Relaxed structures: Bi2Sb2S3Te3

In Bi2Sb2S3Te3, a fraction x of the Te atoms was replaced by Se. Every composition used one cell of 20 atoms with 6 of these sites, and the atoms and the lattice relaxed.

Bi4Sb4S6Te5Se (Pm), relaxed in r2SCAN+D3(BJ) (VASP):
{"group": "Pm", "cell": {"a": 7.141, "b": 4.123, "c": 19.702, "beta": 97.0}, "sites": [["Bi", "1a", 0.197, 0, 0.5979], ["Bi", "1a", 0.6907, 0, 0.0847], ["Bi", "1b", 0.199, 0.5, 0.0846], ["Bi", "1b", 0.6987, 0.5, 0.5979], ["S", "1a", 0.0003, 0, 0.9955], ["S", "1a", 0.5055, 0, 0.5075], ["S", "1a", 0.8907, 0, 0.6688], ["S", "1b", 0.3869, 0.5, 0.6683], ["S", "1b", 0.4978, 0.5, 0.994], ["S", "1b", 0.9984, 0.5, 0.5071], ["Sb", "1a", 0.3032, 0, 0.907], ["Sb", "1a", 0.8051, 0, 0.4193], ["Sb", "1b", 0.3076, 0.5, 0.4202], ["Sb", "1b", 0.8044, 0.5, 0.9072], ["Se", "1a", 0.39, 0, 0.1659], ["Te", "1a", 0.1127, 0, 0.3305], ["Te", "1a", 0.6075, 0, 0.818], ["Te", "1b", 0.1064, 0.5, 0.8178], ["Te", "1b", 0.6057, 0.5, 0.3295], ["Te", "1b", 0.8923, 0.5, 0.1784]]}

Bi4Sb4S6Te5Se (Pm), relaxed in rev-vdW-DF2 (Quantum ESPRESSO):
{"group": "Pm", "cell": {"a": 7.187, "b": 4.149, "c": 19.433, "beta": 97.14}, "sites": [["Bi", "1a", 0.1975, 0, 0.5991], ["Bi", "1a", 0.6911, 0, 0.086], ["Bi", "1b", 0.1998, 0.5, 0.0864], ["Bi", "1b", 0.6992, 0.5, 0.5994], ["S", "1a", 0.0003, 0, 0.9963], ["S", "1a", 0.505, 0, 0.5082], ["S", "1a", 0.8916, 0, 0.6725], ["S", "1b", 0.3886, 0.5, 0.6719], ["S", "1b", 0.4983, 0.5, 0.9946], ["S", "1b", 0.9991, 0.5, 0.5075], ["Sb", "1a", 0.3027, 0, 0.905], ["Sb", "1a", 0.8044, 0, 0.417], ["Sb", "1b", 0.3069, 0.5, 0.4189], ["Sb", "1b", 0.804, 0.5, 0.9054], ["Se", "1a", 0.3915, 0, 0.1701], ["Te", "1a", 0.112, 0, 0.3266], ["Te", "1a", 0.6061, 0, 0.814], ["Te", "1b", 0.1051, 0.5, 0.8137], ["Te", "1b", 0.6033, 0.5, 0.3254], ["Te", "1b", 0.8937, 0.5, 0.1821]]}

Bi2Sb2S3TeSe2 (Pm), relaxed in r2SCAN+D3(BJ) (VASP):
{"group": "Pm", "cell": {"a": 7.018, "b": 4.058, "c": 19.493, "beta": 97.74}, "sites": [["Bi", "1a", 0.1937, 0, 0.6029], ["Bi", "1a", 0.7082, 0, 0.0812], ["Bi", "1b", 0.205, 0.5, 0.084], ["Bi", "1b", 0.6948, 0.5, 0.6023], ["S", "1a", 0.0054, 0, 0.9884], ["S", "1a", 0.4982, 0, 0.5082], ["S", "1a", 0.8911, 0, 0.6756], ["S", "1b", 0.386, 0.5, 0.6756], ["S", "1b", 0.5059, 0.5, 0.989], ["S", "1b", 0.9888, 0.5, 0.5076], ["Sb", "1a", 0.306, 0, 0.8985], ["Sb", "1a", 0.7899, 0, 0.4213], ["Sb", "1b", 0.2967, 0.5, 0.4153], ["Sb", "1b", 0.8065, 0.5, 0.8989], ["Se", "1a", 0.6099, 0, 0.8206], ["Se", "1b", 0.1105, 0.5, 0.8203], ["Se", "1b", 0.5978, 0.5, 0.34], ["Se", "1b", 0.9025, 0.5, 0.1655], ["Te", "1a", 0.0914, 0, 0.3246], ["Te", "1a", 0.4116, 0, 0.1803]]}

Bi2Sb2S3TeSe2 (Pm), relaxed in rev-vdW-DF2 (Quantum ESPRESSO):
{"group": "Pm", "cell": {"a": 7.064, "b": 4.085, "c": 19.242, "beta": 97.68}, "sites": [["Bi", "1a", 0.1957, 0, 0.6038], ["Bi", "1a", 0.706, 0, 0.0829], ["Bi", "1b", 0.2026, 0.5, 0.0858], ["Bi", "1b", 0.6956, 0.5, 0.6034], ["S", "1a", 0.004, 0, 0.9892], ["S", "1a", 0.4966, 0, 0.5084], ["S", "1a", 0.8908, 0, 0.6784], ["S", "1b", 0.3887, 0.5, 0.6787], ["S", "1b", 0.5037, 0.5, 0.9899], ["S", "1b", 0.9938, 0.5, 0.5075], ["Sb", "1a", 0.3047, 0, 0.8972], ["Sb", "1a", 0.7934, 0, 0.4187], ["Sb", "1b", 0.2988, 0.5, 0.4145], ["Sb", "1b", 0.8052, 0.5, 0.8978], ["Se", "1a", 0.6083, 0, 0.8172], ["Se", "1b", 0.1087, 0.5, 0.8166], ["Se", "1b", 0.601, 0.5, 0.3357], ["Se", "1b", 0.8996, 0.5, 0.1695], ["Te", "1a", 0.0926, 0, 0.3209], ["Te", "1a", 0.41, 0, 0.1841]]}

Bi4Sb4S6TeSe5 (Pm), relaxed in r2SCAN+D3(BJ) (VASP):
{"group": "Pm", "cell": {"a": 6.992, "b": 4.034, "c": 19.301, "beta": 96.96}, "sites": [["Bi", "1a", 0.1977, 0, 0.6], ["Bi", "1a", 0.6929, 0, 0.087], ["Bi", "1b", 0.1987, 0.5, 0.0864], ["Bi", "1b", 0.6998, 0.5, 0.5996], ["S", "1a", 0.5065, 0, 0.5036], ["S", "1a", 0.8934, 0, 0.6742], ["S", "1a", 0.9995, 0, 0.9916], ["S", "1b", 0.3877, 0.5, 0.6738], ["S", "1b", 0.4962, 0.5, 0.9907], ["S", "1b", 0.9946, 0.5, 0.5034], ["Sb", "1a", 0.3013, 0, 0.9006], ["Sb", "1a", 0.8016, 0, 0.4137], ["Sb", "1b", 0.3055, 0.5, 0.4123], ["Sb", "1b", 0.8022, 0.5, 0.9001], ["Se", "1a", 0.1148, 0, 0.3328], ["Se", "1a", 0.3917, 0, 0.1712], ["Se", "1a", 0.6089, 0, 0.8208], ["Se", "1b", 0.1071, 0.5, 0.821], ["Se", "1b", 0.6052, 0.5, 0.3324], ["Te", "1b", 0.8946, 0.5, 0.1847]]}

Bi4Sb4S6TeSe5 (Pm), relaxed in rev-vdW-DF2 (Quantum ESPRESSO):
{"group": "Pm", "cell": {"a": 7.039, "b": 4.064, "c": 19.067, "beta": 97.12}, "sites": [["Bi", "1a", 0.1983, 0, 0.6011], ["Bi", "1a", 0.6933, 0, 0.0884], ["Bi", "1b", 0.1994, 0.5, 0.0883], ["Bi", "1b", 0.6999, 0.5, 0.6011], ["S", "1a", 0.504, 0, 0.5039], ["S", "1a", 0.8932, 0, 0.6773], ["S", "1a", 0.9991, 0, 0.9923], ["S", "1b", 0.39, 0.5, 0.6768], ["S", "1b", 0.4969, 0.5, 0.991], ["S", "1b", 0.9969, 0.5, 0.5036], ["Sb", "1a", 0.3011, 0, 0.899], ["Sb", "1a", 0.8019, 0, 0.4115], ["Sb", "1b", 0.3048, 0.5, 0.4117], ["Sb", "1b", 0.8019, 0.5, 0.899], ["Se", "1a", 0.1126, 0, 0.3291], ["Se", "1a", 0.3931, 0, 0.1751], ["Se", "1a", 0.6074, 0, 0.8171], ["Se", "1b", 0.106, 0.5, 0.8171], ["Se", "1b", 0.6044, 0.5, 0.3285], ["Te", "1b", 0.8958, 0.5, 0.1882]]}

Bi2Sb2S3Se3 (Cm), relaxed in r2SCAN+D3(BJ) (VASP):
{"group": "Cm", "cell": {"a": 6.955, "b": 4.013, "c": 19.144, "beta": 96.94}, "sites": [["Bi", "2a", 0.1968, 0.5, 0.0921], ["Bi", "2a", 0.1986, 0, 0.5983], ["S", "2a", 0.0002, 0.5, 0.5011], ["S", "2a", 0.3907, 0.5, 0.6739], ["S", "2a", 0.4987, 0.5, 0.9953], ["Sb", "2a", 0.302, 0, 0.903], ["Sb", "2a", 0.3036, 0.5, 0.4089], ["Se", "2a", 0.108, 0.5, 0.8222], ["Se", "2a", 0.1093, 0, 0.3276], ["Se", "2a", 0.3922, 0, 0.1776]]}

Bi2Sb2S3Se3 (Cm), relaxed in rev-vdW-DF2 (Quantum ESPRESSO):
{"group": "Cm", "cell": {"a": 7.005, "b": 4.042, "c": 18.92, "beta": 97.09}, "sites": [["Bi", "2a", 0.301, 0.5, 0.4004], ["Bi", "2a", 0.3027, 0, 0.9064], ["S", "2a", 0.0012, 0, 0.0042], ["S", "2a", 0.1082, 0, 0.323], ["S", "2a", 0.4997, 0, 0.4985], ["Sb", "2a", 0.1969, 0, 0.5925], ["Sb", "2a", 0.1984, 0.5, 0.0984], ["Se", "2a", 0.1065, 0.5, 0.8189], ["Se", "2a", 0.3921, 0.5, 0.6761], ["Se", "2a", 0.3933, 0, 0.1816]]}
